Relaxed structures: SnGe2Si4

In SnGe2Si4, one Ge atom in 8 (site 3 of 4) was replaced by Ga or Sb. All runs used one cell of 28 atoms, in which the atoms and the lattice relaxed.

SnGe2Si4 (P1), relaxed in r2SCAN (our DFT code):
28
Lattice="-6.6324 1.99 -0.0078 0.0001 7.9601 0.0001 1.1915 -3.9803 -11.9863" pbc="T T T"
Ge -3.671 0 -10.94
Ge -3.671 3.98 -10.94
Si 0.539 -1.99 -10.656
Si 0.539 1.99 -10.656
Si -0.05 0 -9.461
Si -0.05 3.98 -9.461
Si -2.389 0 -8.891
Si -2.389 3.98 -8.891
Si -3.014 1.99 -7.718
Si -3.014 5.97 -7.718
Si -5.405 1.99 -7.466
Si -5.405 5.97 -7.466
Si 0.601 -1.99 -6.309
Si 0.601 1.99 -6.309
Ge -1.715 1.99 -5.654
Ge -1.715 5.97 -5.654
Si -2.22 0 -4.37
Si -2.22 3.98 -4.37
Sn -4.747 3.98 -4.106
Sn -4.747 7.96 -4.106
Sn -5.464 1.99 -2.383
Sn -5.464 5.971 -2.383
Ge -1.401 0 -2.1
Ge -1.401 3.98 -2.1
Ge -1.908 1.99 -0.748
Ge -1.908 5.97 -0.748
Si -4.224 1.99 -0.156
Si -4.224 5.97 -0.156

SnGe2Si4 (P1), relaxed in PBEsol (our DFT code):
28
Lattice="-6.6208 1.9777 -0.0082 0.0018 7.9168 0.0009 1.1875 -3.9595 -11.9767" pbc="T T T"
Ge -3.671 -0.002 -10.916
Ge -3.67 3.957 -10.915
Si 0.535 -1.98 -10.642
Si 0.535 1.978 -10.642
Si -0.055 -0.001 -9.455
Si -0.055 3.958 -9.455
Si -2.38 -0.002 -8.875
Si -2.38 3.957 -8.874
Si -3.011 1.977 -7.712
Si -3.01 5.936 -7.711
Si -5.391 1.977 -7.473
Si -5.39 5.936 -7.473
Si 0.596 -1.98 -6.323
Si 0.597 1.979 -6.322
Ge -1.712 1.978 -5.657
Ge -1.711 5.936 -5.657
Si -2.206 -0.001 -4.369
Si -2.205 3.957 -4.368
Sn -4.733 3.957 -4.126
Sn -4.732 7.915 -4.126
Sn -5.458 1.978 -2.366
Sn -5.457 5.936 -2.365
Ge -1.409 0 -2.099
Ge -1.408 3.958 -2.099
Ge -1.903 1.979 -0.739
Ge -1.902 5.937 -0.739
Si -4.215 1.978 -0.142
Si -4.214 5.937 -0.141

SnGe2Si4 (started in P1), relaxed in HSE06 (our DFT code):
{"group": "Cm", "cell": {"a": 13.259, "b": 3.984, "c": 12.042, "beta": 95.65}, "sites": [["Ge", "2a", 0.1208, 0, 0.175], ["Ge", "2a", 0.1494, 0.5, 0.0624], ["Ge", "2a", 0.1716, 0.5, 0.4713], ["Ge", "2a", 0.3588, 0, 0.9127], ["Si", "2a", 0.0016, 0.5, 0.5256], ["Si", "2a", 0.0394, 0.5, 0.8888], ["Si", "2a", 0.0746, 0, 0.7889], ["Si", "2a", 0.2005, 0, 0.3642], ["Si", "2a", 0.2468, 0, 0.7416], ["Si", "2a", 0.2851, 0.5, 0.6435], ["Si", "2a", 0.32, 0.5, 0.0134], ["Si", "2a", 0.4633, 0.5, 0.6219], ["Sn", "2a", 0.3887, 0, 0.3412], ["Sn", "2a", 0.4294, 0.5, 0.1995]]}

SnGe2Si4 (P1), relaxed in LDA (CP2K):
28
Lattice="-6.5473 1.9644 -0.0093 0.0014 7.8623 0.0008 1.1723 -3.9322 -11.8173" pbc="T T T"
Ge -3.625 -0.001 -10.794
Ge -3.625 3.93 -10.794
Si 0.532 -1.967 -10.509
Si 0.532 1.965 -10.508
Si -0.052 -0.001 -9.329
Si -0.051 3.93 -9.329
Si -2.362 -0.002 -8.768
Si -2.361 3.929 -8.768
Si -2.978 1.964 -7.608
Si -2.977 5.895 -7.608
Si -5.338 1.963 -7.356
Si -5.337 5.895 -7.356
Si 0.589 -1.967 -6.207
Si 0.59 1.965 -6.207
Ge -1.7 1.964 -5.57
Ge -1.7 5.895 -5.57
Si -2.201 -0.001 -4.304
Si -2.201 3.93 -4.303
Sn -4.691 3.931 -4.036
Sn -4.69 7.863 -4.035
Sn -5.395 1.966 -2.361
Sn -5.394 5.897 -2.361
Ge -1.375 -0.001 -2.07
Ge -1.374 3.93 -2.069
Ge -1.876 1.964 -0.745
Ge -1.875 5.896 -0.744
Si -4.167 1.965 -0.167
Si -4.167 5.896 -0.167

Ga substituting for Ge (site 3 of 4) in SnGe2Si4 (P1), 1 in 8, relaxed in r2SCAN (our DFT code):
28
Lattice="-6.6581 1.9611 0.0078 -0.0001 7.8437 0.0003 1.2246 -3.9224 -12.1038" pbc="T T T"
Ge -3.668 3.927 -11.05
Ge -3.681 -0.006 -11.019
Si 0.559 -1.953 -10.756
Si 0.561 1.953 -10.77
Si -0.031 3.918 -9.551
Si -0.024 0.003 -9.534
Si -2.374 0.003 -8.979
Si -2.381 3.919 -9.002
Si -3.009 1.97 -7.792
Si -3.011 5.873 -7.8
Si -5.402 1.962 -7.527
Si -5.403 5.882 -7.538
Si 0.603 -1.964 -6.372
Si 0.613 1.963 -6.364
Ge -1.714 1.961 -5.728
Ge -1.72 5.883 -5.736
Si -2.178 -0.004 -4.42
Si -2.186 3.925 -4.394
Sn -4.72 3.892 -4.156
Sn -4.708 7.872 -4.181
Sn -5.552 1.948 -2.306
Sn -5.506 5.893 -2.345
Ga -1.455 0 -2.137
Ge -1.423 3.923 -2.083
Ge -1.891 1.93 -0.739
Ge -1.912 5.915 -0.746
Si -4.195 1.977 -0.142
Si -4.218 5.867 -0.131

Ga substituting for Ge (site 3 of 4) in SnGe2Si4 (P1), 1 in 8, relaxed in PBEsol (our DFT code):
28
Lattice="-6.6426 1.9559 0.0082 0.0001 7.8239 0.0007 1.2222 -3.9131 -12.0813" pbc="T T T"
Ge -3.677 -0.007 -10.989
Ge -3.661 3.918 -11.026
Si 0.556 -1.949 -10.731
Si 0.56 1.948 -10.748
Si -0.026 0.004 -9.516
Si -0.034 3.907 -9.533
Si -2.364 0.003 -8.956
Si -2.373 3.908 -8.983
Si -3.003 1.965 -7.775
Si -3.004 5.857 -7.785
Si -5.386 1.956 -7.517
Si -5.386 5.866 -7.529
Si 0.6 -1.96 -6.368
Si 0.614 1.958 -6.358
Ge -1.708 1.958 -5.72
Ge -1.717 5.864 -5.728
Si -2.167 -0.004 -4.416
Si -2.176 3.914 -4.382
Sn -4.695 7.858 -4.179
Sn -4.708 3.876 -4.149
Sn -5.546 1.94 -2.295
Sn -5.488 5.88 -2.343
Ga -1.465 -0.001 -2.137
Ge -1.421 3.914 -2.078
Ge -1.88 1.922 -0.737
Ge -1.905 5.902 -0.741
Si -4.183 1.975 -0.137
Si -4.209 5.851 -0.125

Ga substituting for Ge (site 3 of 4) in SnGe2Si4 (P1), 1 in 8, relaxed in HSE06 (our DFT code):
28
Lattice="-6.6582 1.9589 0.0088 0.0005 7.8369 0.0007 1.2259 -3.9196 -12.1132" pbc="T T T"
Ge -3.668 3.924 -11.058
Ge -3.683 -0.006 -11.024
Si 0.558 -1.951 -10.756
Si 0.562 1.95 -10.773
Si -0.031 3.914 -9.554
Si -0.024 0.004 -9.536
Si -2.372 0.002 -8.985
Si -2.379 3.915 -9.01
Si -3.01 1.968 -7.799
Si -3.011 5.867 -7.808
Si -5.4 1.96 -7.531
Si -5.4 5.875 -7.543
Si 0.605 -1.963 -6.379
Si 0.617 1.961 -6.368
Ge -1.714 1.96 -5.737
Ge -1.72 5.876 -5.745
Si -2.178 -0.004 -4.43
Si -2.185 3.921 -4.396
Sn -4.716 3.886 -4.162
Sn -4.704 7.865 -4.192
Sn -5.549 1.944 -2.304
Sn -5.504 5.888 -2.345
Ga -1.458 -0.001 -2.14
Ge -1.422 3.92 -2.085
Ge -1.888 1.93 -0.734
Ge -1.911 5.907 -0.741
Si -4.195 1.978 -0.141
Si -4.22 5.861 -0.13

Ga substituting for Ge (site 3 of 4) in SnGe2Si4 (P1), 1 in 8, relaxed in LDA (CP2K):
28
Lattice="-6.5716 1.9407 0.0072 -0.0006 7.7606 0.0007 1.2079 -3.8815 -11.9324" pbc="T T T"
Ge -3.635 -0.007 -10.871
Ge -3.619 3.886 -10.906
Si 0.551 -1.931 -10.605
Si 0.556 1.931 -10.621
Si -0.024 0.004 -9.397
Si -0.032 3.876 -9.417
Si -2.345 0.003 -8.854
Si -2.353 3.877 -8.879
Si -2.971 1.95 -7.679
Si -2.972 5.81 -7.688
Si -5.333 1.941 -7.41
Si -5.334 5.819 -7.424
Si 0.594 -1.945 -6.266
Si 0.605 1.943 -6.257
Ge -1.698 1.941 -5.641
Ge -1.704 5.819 -5.65
Si -2.159 -0.004 -4.355
Si -2.166 3.884 -4.326
Sn -4.662 3.852 -4.078
Sn -4.652 7.783 -4.106
Sn -5.478 1.925 -2.293
Sn -5.432 5.828 -2.326
Ga -1.428 0.001 -2.106
Ge -1.394 3.883 -2.051
Ge -1.86 1.912 -0.737
Ge -1.881 5.852 -0.743
Si -4.142 1.959 -0.156
Si -4.164 5.804 -0.142

Sb substituting for Ge (site 3 of 4) in SnGe2Si4 (P1), 1 in 8, relaxed in r2SCAN (our DFT code):
28
Lattice="-6.6267 2.0151 -0.0254 -0.0033 8.0491 -0.0002 1.1603 -4.0248 -12.0659" pbc="T T T"
Ge -3.708 0.01 -10.995
Ge -3.69 4.019 -11.024
Si 0.521 1.997 -10.668
Si 0.511 -1.997 -10.648
Si -0.077 0.006 -9.481
Si -0.079 4.018 -9.519
Si -2.417 4.022 -8.97
Si -2.418 0.006 -8.943
Si -3.044 2.025 -7.806
Si -3.04 6.027 -7.818
Si -5.424 2.021 -7.508
Si -5.424 6.034 -7.54
Si 0.593 -2.02 -6.383
Si 0.583 2.021 -6.366
Ge -1.727 6.004 -5.761
Ge -1.741 2.047 -5.746
Si -2.269 -0.008 -4.584
Si -2.238 4.034 -4.429
Sn -4.77 4.072 -4.172
Sn -4.787 8.004 -4.176
Sn -5.27 2.017 -2.462
Sn -5.448 6.034 -2.406
Sb -1.407 0.001 -2.117
Ge -1.398 4.026 -2.141
Ge -1.929 5.9 -0.65
Ge -1.922 2.152 -0.64
Si -4.251 2.028 -0.123
Si -4.258 6.026 -0.147

Sb substituting for Ge (site 3 of 4) in SnGe2Si4 (P1), 1 in 8, relaxed in PBEsol (our DFT code):
28
Lattice="-6.6115 2.0114 -0.0264 -0.0038 8.0327 0.0014 1.1551 -4.0191 -12.0288" pbc="T T T"
Ge -3.702 0.01 -10.952
Ge -3.688 4.009 -10.977
Si 0.507 -1.995 -10.611
Si 0.514 1.993 -10.631
Si -0.085 0.005 -9.455
Si -0.085 4.009 -9.491
Si -2.412 0.004 -8.906
Si -2.41 4.013 -8.931
Si -3.039 2.019 -7.779
Si -3.035 6.014 -7.789
Si -5.41 2.017 -7.494
Si -5.41 6.021 -7.524
Si 0.593 -2.018 -6.378
Si 0.577 2.015 -6.361
Ge -1.74 2.042 -5.726
Ge -1.72 5.989 -5.743
Si -2.262 -0.011 -4.568
Si -2.234 4.025 -4.418
Sn -4.764 4.065 -4.17
Sn -4.78 7.977 -4.17
Sn -5.242 2.008 -2.458
Sn -5.44 6.015 -2.393
Sb -1.396 0.004 -2.111
Ge -1.404 4.019 -2.139
Ge -1.919 2.149 -0.635
Ge -1.925 5.891 -0.649
Si -4.244 2.024 -0.114
Si -4.251 6.018 -0.138

Sb substituting for Ge (site 3 of 4) in SnGe2Si4 (P1), 1 in 8, relaxed in HSE06 (our DFT code):
28
Lattice="-6.6232 2.0149 -0.0256 -0.004 8.0461 -0.0011 1.1599 -4.0221 -12.0512" pbc="T T T"
Ge -3.706 0.012 -10.984
Ge -3.689 4.019 -11.011
Si 0.519 1.999 -10.652
Si 0.51 -1.997 -10.634
Si -0.078 0.007 -9.47
Si -0.081 4.018 -9.504
Si -2.415 4.022 -8.957
Si -2.416 0.007 -8.932
Si -3.043 2.025 -7.796
Si -3.039 6.027 -7.808
Si -5.421 2.021 -7.5
Si -5.421 6.033 -7.53
Si 0.596 -2.018 -6.374
Si 0.586 2.02 -6.359
Ge -1.727 6.003 -5.752
Ge -1.739 2.046 -5.738
Si -2.269 -0.006 -4.571
Si -2.24 4.032 -4.424
Sn -4.768 4.068 -4.167
Sn -4.786 8.004 -4.171
Sn -5.273 2.016 -2.463
Sn -5.439 6.032 -2.411
Sb -1.405 0.001 -2.114
Ge -1.392 4.025 -2.142
Ge -1.926 5.9 -0.653
Ge -1.921 2.15 -0.643
Si -4.258 6.025 -0.152
Si -4.252 2.027 -0.128

Sb substituting for Ge (site 3 of 4) in SnGe2Si4 (P1), 1 in 8, relaxed in LDA (CP2K):
28
Lattice="-6.5467 1.9931 -0.0281 -0.0041 7.9586 -0.0015 1.1415 -3.9778 -11.8726" pbc="T T T"
Ge -3.648 3.975 -10.859
Ge -3.665 0.012 -10.831
Si 0.506 -1.975 -10.481
Si 0.515 1.977 -10.501
Si -0.083 3.974 -9.369
Si -0.081 0.007 -9.332
Si -2.393 0.007 -8.803
Si -2.392 3.979 -8.829
Si -3.011 2.004 -7.68
Si -3.008 5.962 -7.692
Si -5.361 2 -7.384
Si -5.362 5.968 -7.415
Si 0.582 -1.996 -6.267
Si 0.572 1.998 -6.251
Ge -1.713 5.937 -5.664
Ge -1.728 2.026 -5.647
Si -2.261 -0.007 -4.509
Si -2.225 3.99 -4.355
Sn -4.718 4.028 -4.09
Sn -4.739 7.915 -4.094
Sn -5.203 1.996 -2.443
Sn -5.385 5.966 -2.387
Sb -1.376 0.001 -2.083
Ge -1.373 3.981 -2.111
Ge -1.894 2.131 -0.637
Ge -1.902 5.831 -0.649
Si -4.208 5.959 -0.163
Si -4.199 2.004 -0.138
